Computed properties of CdHgZn2Te3Se (Pm)

This crystal was modelled from CdHgZn2Te4 (Pm; itself made from ZnTe by substitution) by replacing 25% of the Te by Se in an ordered pattern.

Structure relaxed by PBEsol in the program VASP. Also run on that structure: the hybrid HSE06 (VASP). Relaxed separately: the machine-learned potential PET-MAD-S 1.6.

Computing times, on virtual CPUs of a shared Intel Xeon server
Method | k-points | One run
PBEsol (VASP) | 3×6×3 | not given
r2SCAN (GPAW) | 3×6×3 | 10 min on 6 CPUs
HSE06 (VASP) | 2×3×2 | not given
HSE12 (VASP) | 2×3×2 | not given
PET-MAD-S 1.6 | n/a | under 1 s on 1 CPU
One run is the wall time to compute the 8-atom cell from scratch, at fixed geometry with those k-points, plus any analysis of its bands, orbitals and charges, which differs between methods.

Spin-orbit coupling is left out of the properties listed below, though the crystal holds Hg and Te.

Property | Method and value
Band gap (eV) | PBEsol gives 0.29, HSE06 gives 1.29
Formation energy (eV/atom) | PBEsol gives −0.353, PET-MAD-S 1.6 gives −0.523
Volume per atom (Å³) | PBEsol gives 29.60, PET-MAD-S 1.6 gives 30.31
Bulk modulus (GPa) | PBEsol gives 48, PET-MAD-S 1.6 gives 44

The PBEsol gap is so narrow that the bands may be crossed or inverted. GAM in the program VASP disagrees on the volume per atom, giving 33.39 Å³.

At 0 K, PBEsol finds no imaginary vibration at the zone centre. Its PBEsol energy of mixing from CdHgZn2Te4 and CdHgZn2Se4 in the Pm structure is −4 meV/atom.

The crystal is monoclinic (Pm). Its primitive cell in POSCAR format:
CdHgZn2Te3Se
1.0
7.1874 0 -0.0008
0 4.3675 0
-0.0008 0 7.5437
Zn Cd Se Te Hg
2 1 1 3 1
Direct
0.9822 0 0.6692
0.0084 0.5 0.1653
0.5041 0.5 0.8195
0.6408 0 0.6704
0.1123 0.5 0.8286
0.6438 0.5 0.1642
0.1106 0 0.3385
0.4977 0 0.3443

Cd has 2 Se at 2.65 and 2 Te at 2.79 to 2.82 Å; Hg has 1 Se at 2.67 and 3 Te at 2.78 Å.